Relaxed structures: ScCu2In

Films of ScCu2In with (110) faces were cut to different thicknesses. Each has the bulk's composition, and bare surfaces. The in-plane lattice was held at the bulk's, and all atoms relaxed.

The (110) surface of ScCu2In (Fm-3m), 4.5 Å film, relaxed in PBEsol (Quantum ESPRESSO):
8
Lattice="4.4611 0 0 0 6.3089 0 0 0 15.235" pbc="T T F"
In 2.231 3.154 6.439
Sc 2.231 0 6.467
Cu 0 1.605 6.623
Cu 0 4.704 6.623
Cu 2.231 1.549 8.612
Cu 2.231 4.759 8.612
In 0 0 8.796
Sc 0 3.154 8.768

The (110) surface of ScCu2In (Fm-3m), 6.7 Å film, relaxed in PBEsol (Quantum ESPRESSO):
12
Lattice="4.4611 0 0 0 6.3089 0 0 0 17.47" pbc="T T F"
Sc 2.231 0 6.491
Cu 0 1.6 6.538
In 2.231 3.154 6.485
Cu 0 4.709 6.538
In 0 0 8.735
Cu 2.231 1.527 8.735
Sc 0 3.154 8.735
Cu 2.231 4.782 8.735
Cu 0 1.6 10.932
Cu 0 4.709 10.932
Sc 2.231 0 10.979
In 2.231 3.154 10.985

The (110) surface of ScCu2In (Fm-3m), 8.9 Å film, relaxed in PBEsol (Quantum ESPRESSO):
16
Lattice="4.4611 0 0 0 6.3089 0 0 0 19.705" pbc="T T F"
Sc 2.231 0 6.367
In 2.231 3.154 6.466
Cu 0 1.491 6.626
Cu 0 4.817 6.626
Cu 2.231 1.493 8.613
Cu 2.231 4.816 8.613
Sc 0 3.154 8.743
In 0 0 8.871
In 2.231 3.154 10.834
Sc 2.231 0 10.962
Cu 0 1.661 11.093
Cu 0 4.647 11.093
Cu 2.231 1.663 13.079
Cu 2.231 4.646 13.079
In 0 0 13.239
Sc 0 3.154 13.338

The (110) surface of ScCu2In (Fm-3m), 11.2 Å film, relaxed in PBEsol (Quantum ESPRESSO):
20
Lattice="4.4611 0 0 0 6.3089 0 0 0 21.9401" pbc="T T F"
Sc 2.231 0 6.449
In 2.231 3.154 6.47
Cu 0 1.551 6.572
Cu 0 4.758 6.572
Cu 2.231 1.55 8.701
Sc 0 3.154 8.724
Cu 2.231 4.759 8.701
In 0 0 8.782
Sc 2.231 0 10.97
Cu 0 1.607 10.97
In 2.231 3.154 10.97
Cu 0 4.701 10.97
In 0 0 13.158
Cu 2.231 1.55 13.239
Sc 0 3.154 13.216
Cu 2.231 4.759 13.239
Cu 0 1.551 15.368
Cu 0 4.758 15.368
Sc 2.231 0 15.492
In 2.231 3.154 15.47
